Relaxed structures: Ag3Cu2

In Ag3Cu2, a fraction x of the Ag atoms was replaced by Li. Every composition used one cell of 10 atoms with 6 of these sites, and the atoms and the lattice relaxed.

Ag3Cu2 (Fmmm), relaxed in r2SCAN (our DFT code):
{"group": "Fmmm", "cell": {"a": 4.01, "b": 4.016, "c": 18.594}, "sites": [["Ag", "4a", 0, 0, 0], ["Ag", "8i", 0, 0, 0.3855], ["Cu", "8i", 0, 0, 0.2115]]}

Ag3Cu2 (Fmmm), relaxed in PBEsol (our DFT code):
{"group": "Fmmm", "cell": {"a": 3.978, "b": 3.985, "c": 18.367}, "sites": [["Ag", "4a", 0, 0, 0], ["Ag", "8i", 0, 0, 0.3864], ["Cu", "8i", 0, 0, 0.2108]]}

Ag3Cu2 (started in Fmmm), relaxed in BEEF-vdW (VASP):
{"group": "I4/mmm", "cell": {"a": 2.966, "c": 18.323}, "sites": [["Ag", "2a", 0, 0, 0], ["Ag", "4e", 0, 0, 0.385], ["Cu", "4e", 0, 0, 0.2122]]}

Ag3Cu2 (Fmmm), relaxed in HSEsol (our DFT code):
{"group": "Fmmm", "cell": {"a": 3.982, "b": 3.989, "c": 18.574}, "sites": [["Ag", "4a", 0, 0, 0], ["Ag", "8i", 0, 0, 0.3867], ["Cu", "8i", 0, 0, 0.2104]]}

Ag3Cu2 (Fmmm), relaxed in HSE06 (our DFT code):
{"group": "Fmmm", "cell": {"a": 4.04, "b": 4.046, "c": 18.923}, "sites": [["Ag", "4a", 0, 0, 0], ["Ag", "8i", 0, 0, 0.3866], ["Cu", "8i", 0, 0, 0.2104]]}

LiAg2Cu2 (Cmcm), relaxed in PBEsol (our DFT code):
{"group": "Cmcm", "cell": {"a": 3.808, "b": 19.135, "c": 3.808}, "sites": [["Ag", "4c", 0, 0.2502, 0.75], ["Ag", "4c", 0, 0.3625, 0.25], ["Cu", "4c", 0, 0.0413, 0.75], ["Cu", "4c", 0, 0.459, 0.75], ["Li", "4c", 0, 0.1414, 0.25]]}

Li2AgCu2 (I4/mmm), relaxed in r2SCAN (our DFT code):
{"group": "I4/mmm", "cell": {"a": 3.028, "c": 14.611}, "sites": [["Ag", "2a", 0, 0, 0], ["Cu", "4e", 0, 0, 0.2091], ["Li", "4e", 0, 0, 0.3886]]}

Li2AgCu2 (I4/mmm), relaxed in PBEsol (our DFT code):
{"group": "I4/mmm", "cell": {"a": 3.025, "c": 14.226}, "sites": [["Ag", "2a", 0, 0, 0], ["Cu", "4e", 0, 0, 0.2075], ["Li", "4e", 0, 0, 0.3894]]}

Li2AgCu2 (started in I4/mmm), relaxed in BEEF-vdW (VASP):
{"group": "Fmmm", "cell": {"a": 4.416, "b": 4.418, "c": 14.596}, "sites": [["Ag", "4a", 0, 0, 0], ["Cu", "8i", 0, 0, 0.2068], ["Li", "8i", 0, 0, 0.3892]]}

Li2AgCu2 (started in I4/mmm), relaxed in HSEsol (our DFT code):
{"group": "Fmmm", "cell": {"a": 4.348, "b": 4.35, "c": 14.106}, "sites": [["Ag", "4a", 0, 0, 0], ["Cu", "8i", 0, 0, 0.2073], ["Li", "8i", 0, 0, 0.3892]]}

Li2AgCu2 (started in I4/mmm), relaxed in HSE06 (our DFT code):
{"group": "Fmmm", "cell": {"a": 4.374, "b": 4.375, "c": 14.633}, "sites": [["Ag", "4a", 0, 0, 0], ["Cu", "8i", 0, 0, 0.2078], ["Li", "8i", 0, 0, 0.3888]]}

Li5AgCu4 (Cmmm), relaxed in PBEsol (our DFT code):
{"group": "Cmmm", "cell": {"a": 3.712, "b": 19.492, "c": 3.708}, "sites": [["Ag", "2c", 0, 0.5, 0.5], ["Cu", "4i", 0, 0.2077, 0], ["Cu", "4j", 0, 0.2921, 0.5], ["Li", "2a", 0, 0, 0], ["Li", "4i", 0, 0.3872, 0], ["Li", "4j", 0, 0.1128, 0.5]]}

Li3Cu2 (Fmmm), relaxed in r2SCAN (our DFT code):
{"group": "Fmmm", "cell": {"a": 3.772, "b": 3.773, "c": 20.737}, "sites": [["Cu", "8i", 0, 0, 0.2111], ["Li", "4a", 0, 0, 0], ["Li", "8i", 0, 0, 0.3782]]}

Li3Cu2 (started in Fmmm), relaxed in PBEsol (our DFT code):
{"group": "I4/mmm", "cell": {"a": 2.646, "c": 20.558}, "sites": [["Cu", "4e", 0, 0, 0.2105], ["Li", "2a", 0, 0, 0], ["Li", "4e", 0, 0, 0.3791]]}

Li3Cu2 (Fmmm), relaxed in BEEF-vdW (VASP):
{"group": "Fmmm", "cell": {"a": 3.841, "b": 3.846, "c": 20.377}, "sites": [["Cu", "8i", 0, 0, 0.2917], ["Li", "4b", 0, 0, 0.5], ["Li", "8i", 0, 0, 0.1186]]}

Li3Cu2 (Fmmm), relaxed in HSEsol (our DFT code):
{"group": "Fmmm", "cell": {"a": 3.785, "b": 3.787, "c": 20.655}, "sites": [["Cu", "8i", 0, 0, 0.2109], ["Li", "4a", 0, 0, 0], ["Li", "8i", 0, 0, 0.3789]]}
